Trigonal GaGe5 from first principles

This crystal was derived from GaAl5 (P-3m1) by replacing Al by Ge.

The DFT code relaxed the cell in PBEsol, with the DFT code's soft PAW datasets, plane waves to 420 eV, Gaussian smearing of 0.1 eV. A copy was also relaxed with the machine-learned potential PET-MAD-S 1.6.

Computing times, on virtual CPUs of a shared AMD EPYC server
Method | k-points | One run
PBEsol | 14×14×3 | 28 s on 1 CPU
r2SCAN | 14×14×3 | 38 s on 1 CPU
HSE06 | 11×11×3 | 31 s on 6 CPUs
HSE12 | 11×11×3 | 53 s on 6 CPUs
PET-MAD-S 1.6 | n/a | under 1 s on 1 CPU
One run is the wall time to compute the 6-atom cell from scratch, at fixed geometry with those k-points, plus any analysis of its bands, orbitals and charges, which differs between methods.

The plasma energy is the unscreened one, from the bands' slopes on the Fermi surface, which was sampled on a fine grid of its own, and not on the k-mesh. It is not the plasmon's energy, which is shifted by transitions between bands. Among metals that have been measured, Drude fits to optical data mostly come within 10% of such values for simple and noble metals. They are up to about 40% lower for transition metals and their compounds, and lower still for strongly correlated ones. The mean over directions is a root mean square. The product ρλ of resistivity and mean free path follows from the Fermi surface alone, which was sampled on a fine grid of its own, and not on the k-mesh. It assumes one mean free path λ for all electrons, and gives neither ρ nor λ by itself. The smaller it is, the less resistivity a thin film's or wire's surfaces add. As a guide to real films it is rough: among metals that have been measured, fits to resistivity against thickness match it for some, and are larger for most, at times tenfold. The mean over directions is a harmonic one.

{"space_group": "P-3m1 (No. 164)", "abc_angstrom": [2.962, 2.962, 14.622], "angles": [90, 90, 120], "sites": [["Ge", "1b", 0, 0, 0.5], ["Ge", "2d", 0.3333, 0.6667, 0.1636], ["Ge", "2d", 0.6667, 0.3333, 0.3321], ["Ga", "1a", 0, 0, 0]]}

Method | Formation energy (eV/atom) | Volume per atom (Å³) | Drude plasma energy (mean over directions), in eV | Resistivity times mean free path, ρλ (mean over directions), in 10⁻¹⁶ Ω m²
PBEsol | 0.231 | 18.52 | 11.53 | 5.48
PET-MAD-S 1.6 | 0.507 | 18.94 | n/a | n/a

It has no band gap in PBEsol. It has none in HSE06 or HSE12 either.

At 0 K, PBEsol finds a vibration that is very soft or unstable. In PBEsol it is unstable against its elements.